Relaxed structures: PbGeCO

In PbGeCO, every Ge atom was replaced by Si, Zr or Hf. Each began in the structure of PbGeCO, and the atoms and the lattice relaxed within its symmetry.

PbHfCO (P3m1), unstable to distortion according to a learned potential, relaxed in rev-vdW-DF2 (VASP):
{"group": "P3m1", "cell": {"a": 3.675, "c": 6.347}, "sites": [["C", "1a", 0, 0, 0.4147], ["Hf", "1b", "1/3", "2/3", 0.5042], ["O", "1b", "1/3", "2/3", 0.8194], ["Pb", "1a", 0, 0, 0.0117]]}

PbZrCO (P3m1), held on the lattice of PbGeCO, relaxed in rev-vdW-DF2 (VASP):
{"group": "P3m1", "cell": {"a": 3.329, "c": 6.758}, "sites": [["C", "1a", 0, 0, 0.3883], ["O", "1b", "1/3", "2/3", 0.8112], ["Pb", "1a", 0, 0, 0.0354], ["Zr", "1b", "1/3", "2/3", 0.5151]]}
